Relaxed structures: Cu4SnSiS6

Biaxial strain was applied to Cu4SnSiS6 in the (001) plane. Positive strain is tensile. Indices refer to the conventional cell of the ordered crystal (Cm). The atoms and the rest of the lattice relaxed, so that the only stress is the imposed one.

Cu4SnSiS6 (Cm), relaxed in HSE06 (our DFT code):
{"group": "Cm", "cell": {"a": 6.536, "b": 11.281, "c": 6.226, "beta": 90.32}, "sites": [["Cu", "4b", 0.1622, 0.1692, 0.9983], ["Cu", "4b", 0.3349, 0.3385, 0.5001], ["S", "2a", 0.1792, 0.5, 0.3285], ["S", "2a", 0.3535, 0, 0.8764], ["S", "4b", 0.1613, 0.1758, 0.3678], ["S", "4b", 0.3221, 0.3432, 0.8698], ["Si", "2a", 0.1779, 0.5, 0.9728], ["Sn", "2a", 0.3285, 0, 0.4736]]}

Cu4SnSiS6 (Cm), relaxed in r2SCAN+D3(BJ) (our DFT code):
{"group": "Cm", "cell": {"a": 6.425, "b": 11.108, "c": 6.177, "beta": 90.45}, "sites": [["Cu", "4b", 0.1639, 0.1686, 0.9986], ["Cu", "4b", 0.3333, 0.338, 0.5007], ["S", "2a", 0.1869, 0.5, 0.3303], ["S", "2a", 0.3475, 0, 0.8831], ["S", "4b", 0.1568, 0.1788, 0.364], ["S", "4b", 0.325, 0.3405, 0.8667], ["Si", "2a", 0.1797, 0.5, 0.9742], ["Sn", "2a", 0.328, 0, 0.4757]]}

Cu4SnSiS6 (Cm), relaxed in LDA (CP2K):
{"group": "Cm", "cell": {"a": 6.353, "b": 10.982, "c": 6.123, "beta": 90.46}, "sites": [["Cu", "4b", 0.1639, 0.1686, 0.9983], ["Cu", "4b", 0.333, 0.3375, 0.5012], ["S", "2a", 0.19, 0.5, 0.3329], ["S", "2a", 0.3439, 0, 0.8845], ["S", "4b", 0.1553, 0.1797, 0.3627], ["S", "4b", 0.327, 0.3386, 0.8661], ["Si", "2a", 0.1802, 0.5, 0.974], ["Sn", "2a", 0.3276, 0, 0.4751]]}

Cu4SnSiS6 (Cm), -1.2% biaxial strain in the (001) plane, relaxed in HSE06 (our DFT code):
{"group": "Cm", "cell": {"a": 6.457, "b": 11.145, "c": 6.272, "beta": 90.35}, "sites": [["Cu", "4b", 0.1628, 0.1685, 0.0005], ["Cu", "4b", 0.3346, 0.3391, 0.5034], ["S", "2a", 0.1805, 0.5, 0.3251], ["S", "2a", 0.3512, 0, 0.8748], ["S", "4b", 0.1605, 0.1766, 0.3658], ["S", "4b", 0.3229, 0.3421, 0.8683], ["Si", "2a", 0.1776, 0.5, 0.9726], ["Sn", "2a", 0.3293, 0, 0.4748]]}

Cu4SnSiS6 (Cm), -1.2% biaxial strain in the (001) plane, relaxed in PBEsol (our DFT code):
{"group": "Cm", "cell": {"a": 6.332, "b": 10.958, "c": 6.22, "beta": 90.53}, "sites": [["Cu", "4b", 0.1639, 0.1684, 0.0013], ["Cu", "4b", 0.3327, 0.3382, 0.5034], ["S", "2a", 0.1921, 0.5, 0.3281], ["S", "2a", 0.3422, 0, 0.885], ["S", "4b", 0.1544, 0.1807, 0.3609], ["S", "4b", 0.327, 0.3379, 0.8637], ["Si", "2a", 0.18, 0.5, 0.9739], ["Sn", "2a", 0.3296, 0, 0.4776]]}

Cu4SnSiS6 (Cm), -1.2% biaxial strain in the (001) plane, relaxed in r2SCAN (our DFT code):
{"group": "Cm", "cell": {"a": 6.391, "b": 11.046, "c": 6.257, "beta": 90.49}, "sites": [["Cu", "4b", 0.1635, 0.1685, 0.0015], ["Cu", "4b", 0.3334, 0.3382, 0.5029], ["S", "2a", 0.1878, 0.5, 0.3261], ["S", "2a", 0.346, 0, 0.8817], ["S", "4b", 0.1569, 0.1788, 0.3627], ["S", "4b", 0.3249, 0.3401, 0.8649], ["Si", "2a", 0.1791, 0.5, 0.9738], ["Sn", "2a", 0.3299, 0, 0.4774]]}

Cu4SnSiS6 (Cm), -1.2% biaxial strain in the (001) plane, relaxed in r2SCAN+D3(BJ) (our DFT code):
{"group": "Cm", "cell": {"a": 6.348, "b": 10.976, "c": 6.227, "beta": 90.51}, "sites": [["Cu", "4b", 0.1666, 0.1613, 0.4962], ["Cu", "4b", 0.3363, 0.3317, 0.9987], ["S", "2a", 0.1549, 0.5, 0.1183], ["S", "2a", 0.3119, 0, 0.674], ["S", "4b", 0.1748, 0.1605, 0.1353], ["S", "4b", 0.3434, 0.3208, 0.6379], ["Si", "2a", 0.3208, 0, 0.0262], ["Sn", "2a", 0.1702, 0.5, 0.5223]]}

Cu4SnSiS6 (Cm), -1.2% biaxial strain in the (001) plane, relaxed in LDA (CP2K):
{"group": "Cm", "cell": {"a": 6.277, "b": 10.851, "c": 6.173, "beta": 90.53}, "sites": [["Cu", "4b", 0.1667, 0.1617, 0.496], ["Cu", "4b", 0.3367, 0.3315, 0.9989], ["S", "2a", 0.1584, 0.5, 0.117], ["S", "2a", 0.3088, 0, 0.6713], ["S", "4b", 0.1731, 0.1623, 0.1358], ["S", "4b", 0.3445, 0.3199, 0.6389], ["Si", "2a", 0.3205, 0, 0.0263], ["Sn", "2a", 0.1705, 0.5, 0.523]]}

Cu4SnSiS6 (Cm), -2.4% biaxial strain in the (001) plane, relaxed in HSE06 (our DFT code):
{"group": "Cm", "cell": {"a": 6.378, "b": 11.009, "c": 6.321, "beta": 90.38}, "sites": [["Cu", "4b", 0.1631, 0.168, 0.0032], ["Cu", "4b", 0.3343, 0.3399, 0.5068], ["S", "2a", 0.1818, 0.5, 0.321], ["S", "2a", 0.3489, 0, 0.873], ["S", "4b", 0.1599, 0.1774, 0.364], ["S", "4b", 0.3236, 0.3411, 0.8666], ["Si", "2a", 0.1772, 0.5, 0.9721], ["Sn", "2a", 0.3304, 0, 0.476]]}

Cu4SnSiS6 (Cm), -2.4% biaxial strain in the (001) plane, relaxed in PBEsol (our DFT code):
{"group": "Cm", "cell": {"a": 6.255, "b": 10.825, "c": 6.277, "beta": 90.63}, "sites": [["Cu", "4b", 0.1671, 0.1609, 0.4935], ["Cu", "4b", 0.337, 0.3316, 0.9953], ["S", "2a", 0.1604, 0.5, 0.1165], ["S", "2a", 0.3062, 0, 0.6774], ["S", "4b", 0.1731, 0.163, 0.1385], ["S", "4b", 0.3454, 0.319, 0.6406], ["Si", "2a", 0.3207, 0, 0.0269], ["Sn", "2a", 0.1675, 0.5, 0.5201]]}

Cu4SnSiS6 (Cm), -2.4% biaxial strain in the (001) plane, relaxed in r2SCAN (our DFT code):
{"group": "Cm", "cell": {"a": 6.313, "b": 10.911, "c": 6.31, "beta": 90.56}, "sites": [["Cu", "4b", 0.1631, 0.1683, 0.0045], ["Cu", "4b", 0.3334, 0.339, 0.5061], ["S", "2a", 0.1892, 0.5, 0.3212], ["S", "2a", 0.3435, 0, 0.8803], ["S", "4b", 0.1567, 0.1792, 0.361], ["S", "4b", 0.3251, 0.3391, 0.8629], ["Si", "2a", 0.1785, 0.5, 0.9732], ["Sn", "2a", 0.3322, 0, 0.4793]]}

Cu4SnSiS6 (Cm), -2.4% biaxial strain in the (001) plane, relaxed in r2SCAN+D3(BJ) (our DFT code):
{"group": "Cm", "cell": {"a": 6.271, "b": 10.842, "c": 6.282, "beta": 90.59}, "sites": [["Cu", "4b", 0.1632, 0.1681, 0.0046], ["Cu", "4b", 0.3334, 0.3395, 0.507], ["S", "2a", 0.1895, 0.5, 0.3208], ["S", "2a", 0.3425, 0, 0.8801], ["S", "4b", 0.1566, 0.1796, 0.3605], ["S", "4b", 0.3253, 0.3386, 0.8626], ["Si", "2a", 0.1785, 0.5, 0.973], ["Sn", "2a", 0.3323, 0, 0.4798]]}

Cu4SnSiS6 (Cm), -2.4% biaxial strain in the (001) plane, relaxed in LDA (CP2K):
{"group": "Cm", "cell": {"a": 6.2, "b": 10.719, "c": 6.228, "beta": 90.59}, "sites": [["Cu", "4b", 0.1666, 0.161, 0.4931], ["Cu", "4b", 0.3373, 0.3314, 0.9956], ["S", "2a", 0.1609, 0.5, 0.1185], ["S", "2a", 0.3071, 0, 0.6766], ["S", "4b", 0.1731, 0.1631, 0.138], ["S", "4b", 0.3444, 0.3195, 0.6403], ["Si", "2a", 0.3213, 0, 0.0268], ["Sn", "2a", 0.1679, 0.5, 0.521]]}

Cu4SnSiS6 (Cm), -3.6% biaxial strain in the (001) plane, relaxed in HSE06 (our DFT code):
{"group": "Cm", "cell": {"a": 6.3, "b": 10.874, "c": 6.374, "beta": 90.41}, "sites": [["Cu", "4b", 0.1659, 0.1592, 0.4899], ["Cu", "4b", 0.3369, 0.3323, 0.9936], ["S", "2a", 0.1534, 0.5, 0.129], ["S", "2a", 0.3168, 0, 0.6836], ["S", "4b", 0.1757, 0.16, 0.1352], ["S", "4b", 0.3407, 0.3218, 0.6377], ["Si", "2a", 0.3232, 0, 0.0287], ["Sn", "2a", 0.1681, 0.5, 0.5228]]}

Cu4SnSiS6 (Cm), -3.6% biaxial strain in the (001) plane, relaxed in PBEsol (our DFT code):
{"group": "Cm", "cell": {"a": 6.179, "b": 10.691, "c": 6.34, "beta": 90.77}, "sites": [["Cu", "4b", 0.1619, 0.1685, 0.0087], ["Cu", "4b", 0.3329, 0.3401, 0.5095], ["S", "2a", 0.1959, 0.5, 0.316], ["S", "2a", 0.3366, 0, 0.8821], ["S", "4b", 0.1548, 0.1812, 0.3582], ["S", "4b", 0.3266, 0.3361, 0.8589], ["Si", "2a", 0.1785, 0.5, 0.9719], ["Sn", "2a", 0.3366, 0, 0.4825]]}

Cu4SnSiS6 (Cm), -3.6% biaxial strain in the (001) plane, relaxed in r2SCAN (our DFT code):
{"group": "Cm", "cell": {"a": 6.236, "b": 10.777, "c": 6.368, "beta": 90.67}, "sites": [["Cu", "4b", 0.1624, 0.1682, 0.0082], ["Cu", "4b", 0.3334, 0.3399, 0.5092], ["S", "2a", 0.1909, 0.5, 0.3153], ["S", "2a", 0.3407, 0, 0.8788], ["S", "4b", 0.1567, 0.1795, 0.3596], ["S", "4b", 0.3251, 0.3381, 0.8607], ["Si", "2a", 0.1779, 0.5, 0.9722], ["Sn", "2a", 0.3355, 0, 0.4814]]}

Cu4SnSiS6 (Cm), -3.6% biaxial strain in the (001) plane, relaxed in r2SCAN+D3(BJ) (our DFT code):
{"group": "Cm", "cell": {"a": 6.194, "b": 10.709, "c": 6.342, "beta": 90.7}, "sites": [["Cu", "4b", 0.1666, 0.1594, 0.49], ["Cu", "4b", 0.3376, 0.3318, 0.9914], ["S", "2a", 0.1603, 0.5, 0.1214], ["S", "2a", 0.3087, 0, 0.6854], ["S", "4b", 0.1747, 0.1624, 0.1398], ["S", "4b", 0.3434, 0.3201, 0.6407], ["Si", "2a", 0.3222, 0, 0.0281], ["Sn", "2a", 0.1642, 0.5, 0.518]]}

Cu4SnSiS6 (Cm), -3.6% biaxial strain in the (001) plane, relaxed in LDA (CP2K):
{"group": "Cm", "cell": {"a": 6.124, "b": 10.587, "c": 6.287, "beta": 90.7}, "sites": [["Cu", "4b", 0.1618, 0.1688, 0.0082], ["Cu", "4b", 0.3334, 0.34, 0.5098], ["S", "2a", 0.1948, 0.5, 0.3172], ["S", "2a", 0.3363, 0, 0.88], ["S", "4b", 0.1557, 0.1808, 0.3586], ["S", "4b", 0.3268, 0.336, 0.8597], ["Si", "2a", 0.1778, 0.5, 0.9722], ["Sn", "2a", 0.3357, 0, 0.4812]]}

Cu4SnSiS6 (Cm), -3.6% biaxial strain in the (001) plane, other dimensions held, relaxed in HSE06 (our DFT code):
{"group": "Cm", "cell": {"a": 6.3, "b": 10.874, "c": 6.226, "beta": 90.31}, "sites": [["Cu", "4b", 0.1637, 0.1675, 0.0021], ["Cu", "4b", 0.3338, 0.3409, 0.5072], ["S", "2a", 0.1828, 0.5, 0.3224], ["S", "2a", 0.3477, 0, 0.8746], ["S", "4b", 0.1588, 0.1787, 0.3631], ["S", "4b", 0.3249, 0.3399, 0.8662], ["Si", "2a", 0.178, 0.5, 0.9723], ["Sn", "2a", 0.3292, 0, 0.4766]]}

Cu4SnSiS6 (Cm), -3.6% biaxial strain in the (001) plane, other dimensions held, relaxed in PBEsol (our DFT code):
{"group": "Cm", "cell": {"a": 6.179, "b": 10.691, "c": 6.168, "beta": 90.44}, "sites": [["Cu", "4b", 0.1632, 0.1681, 0.0038], ["Cu", "4b", 0.3327, 0.3403, 0.5073], ["S", "2a", 0.1935, 0.5, 0.3232], ["S", "2a", 0.3391, 0, 0.8834], ["S", "4b", 0.1543, 0.1822, 0.3593], ["S", "4b", 0.3281, 0.336, 0.8618], ["Si", "2a", 0.1796, 0.5, 0.9722], ["Sn", "2a", 0.3312, 0, 0.4799]]}

Cu4SnSiS6 (Cm), -3.6% biaxial strain in the (001) plane, other dimensions held, relaxed in r2SCAN (our DFT code):
{"group": "Cm", "cell": {"a": 6.236, "b": 10.777, "c": 6.209, "beta": 90.42}, "sites": [["Cu", "4b", 0.167, 0.16, 0.4931], ["Cu", "4b", 0.3367, 0.3321, 0.9966], ["S", "2a", 0.1573, 0.5, 0.1193], ["S", "2a", 0.3105, 0, 0.6776], ["S", "4b", 0.1738, 0.162, 0.1371], ["S", "4b", 0.3438, 0.3198, 0.6395], ["Si", "2a", 0.321, 0, 0.027], ["Sn", "2a", 0.1689, 0.5, 0.5203]]}

Cu4SnSiS6 (Cm), -3.6% biaxial strain in the (001) plane, other dimensions held, relaxed in r2SCAN+D3(BJ) (our DFT code):
{"group": "Cm", "cell": {"a": 6.194, "b": 10.709, "c": 6.178, "beta": 90.44}, "sites": [["Cu", "4b", 0.1669, 0.1594, 0.4925], ["Cu", "4b", 0.3366, 0.3322, 0.9965], ["S", "2a", 0.1581, 0.5, 0.1193], ["S", "2a", 0.3102, 0, 0.6781], ["S", "4b", 0.1735, 0.1624, 0.1373], ["S", "4b", 0.3439, 0.3193, 0.6399], ["Si", "2a", 0.321, 0, 0.0272], ["Sn", "2a", 0.1689, 0.5, 0.5199]]}

Cu4SnSiS6 (Cm), -3.6% biaxial strain in the (001) plane, other dimensions held, relaxed in LDA (CP2K):
{"group": "Cm", "cell": {"a": 6.124, "b": 10.587, "c": 6.123, "beta": 90.46}, "sites": [["Cu", "4b", 0.1624, 0.1683, 0.0037], ["Cu", "4b", 0.3338, 0.34, 0.5076], ["S", "2a", 0.1927, 0.5, 0.3238], ["S", "2a", 0.3384, 0, 0.8811], ["S", "4b", 0.1557, 0.1814, 0.3597], ["S", "4b", 0.3275, 0.336, 0.8623], ["Si", "2a", 0.1786, 0.5, 0.9725], ["Sn", "2a", 0.3315, 0, 0.4792]]}
